Relaxed structures: KOsF6

In KOsF6, every K atom was replaced by Na, Rb or Cs. Each began in the structure of KOsF6, and the atoms and the lattice relaxed within its symmetry.

KOsF6 (R-3), spin-polarized, relaxed in HSE06 (our DFT code):
{"group": "R-3", "cell": {"a": 7.66, "c": 7.631}, "sites": [["F", "18f", 0.09, 0.2264, 0.6461], ["K", "3a", 0, 0, 0], ["Os", "3b", 0, 0, 0.5]]}

KOsF6 (R-3), spin-polarized, relaxed in PBEsol (our DFT code):
{"group": "R-3", "cell": {"a": 7.557, "c": 7.462}, "sites": [["F", "18f", 0.0757, 0.2279, 0.6506], ["K", "3a", 0, 0, 0], ["Os", "3b", 0, 0, 0.5]]}

KOsF6 (R-3), spin-polarized, relaxed in r2SCAN (our DFT code):
{"group": "R-3", "cell": {"a": 7.427, "c": 7.36}, "sites": [["F", "18f", 0.0631, 0.2284, 0.6529], ["K", "3a", 0, 0, 0], ["Os", "3b", 0, 0, 0.5]]}

KOsF6 (R-3), spin-polarized, relaxed in AM05 (VASP):
{"group": "R-3", "cell": {"a": 7.73, "c": 7.636}, "sites": [["F", "18f", 0.0938, 0.2273, 0.6476], ["K", "3a", 0, 0, 0], ["Os", "3b", 0, 0, 0.5]]}

KOsF6 (R-3), spin-polarized, relaxed in MS0 (VASP):
{"group": "R-3", "cell": {"a": 7.455, "c": 7.427}, "sites": [["F", "18f", 0.0674, 0.2299, 0.6523], ["K", "3a", 0, 0, 0], ["Os", "3b", 0, 0, 0.5]]}

KOsF6 (R-3), spin-polarized, relaxed in r2SCANh (our DFT code):
{"group": "R-3", "cell": {"a": 7.416, "c": 7.365}, "sites": [["F", "18f", 0.0634, 0.228, 0.6522], ["K", "3a", 0, 0, 0], ["Os", "3b", 0, 0, 0.5]]}

KOsF6 (R-3), spin-polarized, relaxed in vdW-DF-cx (SIESTA):
{"group": "R-3", "cell": {"a": 7.591, "c": 7.452}, "sites": [["F", "18f", 0.0655, 0.2262, 0.6518], ["K", "3a", 0, 0, 0], ["Os", "3b", 0, 0, 0.5]]}

NaOsF6 (R-3), spin-polarized, unstable to distortion according to a learned potential, relaxed in PBEsol (our DFT code):
{"group": "R-3", "cell": {"a": 7.3, "c": 7.138}, "sites": [["F", "18f", 0.0799, 0.235, 0.6589], ["Na", "3a", 0, 0, 0], ["Os", "3b", 0, 0, 0.5]]}

NaOsF6 (R-3), spin-polarized, unstable to distortion according to a learned potential, relaxed in r2SCAN (our DFT code):
{"group": "R-3", "cell": {"a": 7.18, "c": 7.038}, "sites": [["F", "18f", 0.0693, 0.2357, 0.6618], ["Na", "3a", 0, 0, 0], ["Os", "3b", 0, 0, 0.5]]}

NaOsF6 (R-3), spin-polarized, unstable to distortion according to a learned potential, relaxed in AM05 (VASP):
{"group": "R-3", "cell": {"a": 7.419, "c": 7.288}, "sites": [["F", "18f", 0.0908, 0.2349, 0.6558], ["Na", "3a", 0, 0, 0], ["Os", "3b", 0, 0, 0.5]]}

NaOsF6 (R-3), spin-polarized, unstable to distortion according to a learned potential, relaxed in MS0 (VASP):
{"group": "R-3", "cell": {"a": 7.183, "c": 7.103}, "sites": [["F", "18f", 0.0753, 0.2383, 0.6609], ["Na", "3a", 0, 0, 0], ["Os", "3b", 0, 0, 0.5]]}

NaOsF6 (R-3), spin-polarized, unstable to distortion according to a learned potential, relaxed in r2SCANh (our DFT code):
{"group": "R-3", "cell": {"a": 7.166, "c": 7.043}, "sites": [["F", "18f", 0.0696, 0.2354, 0.6609], ["Na", "3a", 0, 0, 0], ["Os", "3b", 0, 0, 0.5]]}

RbOsF6 (R-3), spin-polarized, relaxed in PBEsol (our DFT code):
{"group": "R-3", "cell": {"a": 7.727, "c": 7.693}, "sites": [["F", "18f", 0.0723, 0.2232, 0.6454], ["Os", "3b", 0, 0, 0.5], ["Rb", "3a", 0, 0, 0]]}

RbOsF6 (R-3), spin-polarized, relaxed in r2SCAN (our DFT code):
{"group": "R-3", "cell": {"a": 7.598, "c": 7.617}, "sites": [["F", "18f", 0.0577, 0.223, 0.6468], ["Os", "3b", 0, 0, 0.5], ["Rb", "3a", 0, 0, 0]]}

RbOsF6 (R-3), spin-polarized, relaxed in AM05 (VASP):
{"group": "R-3", "cell": {"a": 7.909, "c": 7.863}, "sites": [["F", "18f", 0.0901, 0.2226, 0.6427], ["Os", "3b", 0, 0, 0.5], ["Rb", "3a", 0, 0, 0]]}

RbOsF6 (R-3), spin-polarized, relaxed in MS0 (VASP):
{"group": "R-3", "cell": {"a": 7.633, "c": 7.687}, "sites": [["F", "18f", 0.0615, 0.2241, 0.6463], ["Os", "3b", 0, 0, 0.5], ["Rb", "3a", 0, 0, 0]]}

RbOsF6 (R-3), spin-polarized, relaxed in r2SCANh (our DFT code):
{"group": "R-3", "cell": {"a": 7.589, "c": 7.622}, "sites": [["F", "18f", 0.0583, 0.2226, 0.6461], ["Os", "3b", 0, 0, 0.5], ["Rb", "3a", 0, 0, 0]]}

CsOsF6 (R-3), spin-polarized, relaxed in PBEsol (our DFT code):
{"group": "R-3", "cell": {"a": 7.966, "c": 8.023}, "sites": [["Cs", "3a", 0, 0, 0], ["F", "18f", 0.0665, 0.2164, 0.6387], ["Os", "3b", 0, 0, 0.5]]}

CsOsF6 (R-3), spin-polarized, relaxed in r2SCAN (our DFT code):
{"group": "R-3", "cell": {"a": 7.854, "c": 8.006}, "sites": [["Cs", "3a", 0, 0, 0], ["F", "18f", 0.05, 0.2149, 0.6387], ["Os", "3b", 0, 0, 0.5]]}

CsOsF6 (R-3), spin-polarized, relaxed in AM05 (VASP):
{"group": "R-3", "cell": {"a": 8.173, "c": 8.213}, "sites": [["Cs", "3a", 0, 0, 0], ["F", "18f", 0.091, 0.2163, 0.6361], ["Os", "3b", 0, 0, 0.5]]}

CsOsF6 (R-3), spin-polarized, relaxed in MS0 (VASP):
{"group": "R-3", "cell": {"a": 7.881, "c": 8.067}, "sites": [["Cs", "3a", 0, 0, 0], ["F", "18f", 0.0537, 0.2163, 0.6385], ["Os", "3b", 0, 0, 0.5]]}

CsOsF6 (R-3), spin-polarized, relaxed in r2SCANh (our DFT code):
{"group": "R-3", "cell": {"a": 7.847, "c": 8.013}, "sites": [["Cs", "3a", 0, 0, 0], ["F", "18f", 0.0508, 0.2145, 0.638], ["Os", "3b", 0, 0, 0.5]]}

CsOsF6 (R-3), spin-polarized, relaxed in vdW-DF-cx (SIESTA):
{"group": "R-3", "cell": {"a": 7.944, "c": 7.975}, "sites": [["Cs", "3a", 0, 0, 0], ["F", "18f", 0.0505, 0.2142, 0.6403], ["Os", "3b", 0, 0, 0.5]]}

RbOsF6 (R-3), held on the lattice of KOsF6, spin-polarized, relaxed in HSE06 (our DFT code):
{"group": "R-3", "cell": {"a": 7.633, "c": 7.634}, "sites": [["F", "18f", 0.0643, 0.2225, 0.6455], ["Os", "3b", 0, 0, 0.5], ["Rb", "3a", 0, 0, 0]]}

RbOsF6 (R-3), held on the lattice of KOsF6, spin-polarized, relaxed in PBEsol (our DFT code):
{"group": "R-3", "cell": {"a": 7.557, "c": 7.462}, "sites": [["F", "18f", 0.0604, 0.2247, 0.6498], ["Os", "3b", 0, 0, 0.5], ["Rb", "3a", 0, 0, 0]]}

RbOsF6 (R-3), held on the lattice of KOsF6, spin-polarized, relaxed in r2SCAN (our DFT code):
{"group": "R-3", "cell": {"a": 7.429, "c": 7.359}, "sites": [["F", "18f", 0.0521, 0.2257, 0.6517], ["Os", "3b", 0, 0, 0.5], ["Rb", "3a", 0, 0, 0]]}

RbOsF6 (R-3), held on the lattice of KOsF6, spin-polarized, relaxed in AM05 (VASP):
{"group": "R-3", "cell": {"a": 7.714, "c": 7.629}, "sites": [["F", "18f", 0.0684, 0.2237, 0.6472], ["Os", "3b", 0, 0, 0.5], ["Rb", "3a", 0, 0, 0]]}

RbOsF6 (R-3), held on the lattice of KOsF6, spin-polarized, relaxed in MS0 (VASP):
{"group": "R-3", "cell": {"a": 7.458, "c": 7.429}, "sites": [["F", "18f", 0.0533, 0.2263, 0.6513], ["Os", "3b", 0, 0, 0.5], ["Rb", "3a", 0, 0, 0]]}

RbOsF6 (R-3), held on the lattice of KOsF6, spin-polarized, relaxed in r2SCANh (our DFT code):
{"group": "R-3", "cell": {"a": 7.42, "c": 7.363}, "sites": [["F", "18f", 0.0523, 0.2252, 0.6511], ["Os", "3b", 0, 0, 0.5], ["Rb", "3a", 0, 0, 0]]}
